Computed properties of CdAuSi (P-6m2)

CdAuSi was built from ScAuSi (P-6m2) by replacing Sc by Cd.

How was it computed?
We optimised the atoms and lattice with plane-wave PBEsol, keeping the symmetry. For comparison we relaxed it with the machine-learned potential PET-OMat-S.

Computing times, on virtual CPUs of a shared Intel Xeon (Granite Rapids) server
Method | k-points | One run
PBEsol | 10×10×5 | 58 s on 1 CPU
r2SCAN | 10×10×5 | 43 s on 1 CPU
PET-OMat-S | n/a | under 1 s on 1 CPU
One run is the wall time to compute the 6-atom cell from scratch, at fixed geometry with those k-points, plus any analysis of its bands, orbitals and charges, which differs between methods.

PBEsol: This metal's shear constants change too much with the k-mesh or smearing to give. The plasma energy is the unscreened one, from the bands' slopes on the Fermi surface, which was sampled on a fine grid of its own, and not on the k-mesh. It is not the plasmon's energy, which is shifted by transitions between bands. Among metals that have been measured, Drude fits to optical data mostly come within 10% of such values for simple and noble metals. They are up to about 40% lower for transition metals and their compounds, and lower still for strongly correlated ones. The mean over directions is a root mean square. Spin-orbit coupling can matter with Au: in tests on metals with 5d elements, it lowered the plasma energy by 5% typically and 17% at most. The product ρλ of resistivity and mean free path follows from the Fermi surface alone, which was sampled on a fine grid of its own, and not on the k-mesh. It assumes one mean free path λ for all electrons, and gives neither ρ nor λ by itself. The smaller it is, the less resistivity a thin film's or wire's surfaces add. As a guide to real films it is rough: among metals that have been measured, fits to resistivity against thickness match it for some, and are larger for most, at times tenfold. The mean over directions is a harmonic one. Spin-orbit coupling can matter with Au: in tests on W and Pt, it raised ρλ by 10 to 25%.

Where are the atoms?
Hexagonal, P-6m2 (No. 187), with a = 4.194 Å, c = 7.300 Å
Si 2h (1/3, 2/3, 0.323)
Cd 1a (0, 0, 0), 1b (0, 0, 1/2)
Au 2i (2/3, 1/3, 0.208)

What is known of its stability?
At 0 K, PET-OMat-S finds almost no stiffness against one strain. In PBEsol it is unstable against its elements.

What does the calculation predict?
Property | Method and value
Formation energy (eV/atom) | PBEsol gives 0.029, PET-OMat-S gives 0.057
Volume per atom (Å³) | PBEsol gives 18.53, PET-OMat-S gives 19.58
Drude plasma energy (mean over directions), in eV | PBEsol gives 6.79
Resistivity times mean free path, ρλ (mean over directions), in 10⁻¹⁶ Ω m² | PBEsol gives 10.4

It has no band gap in PBEsol.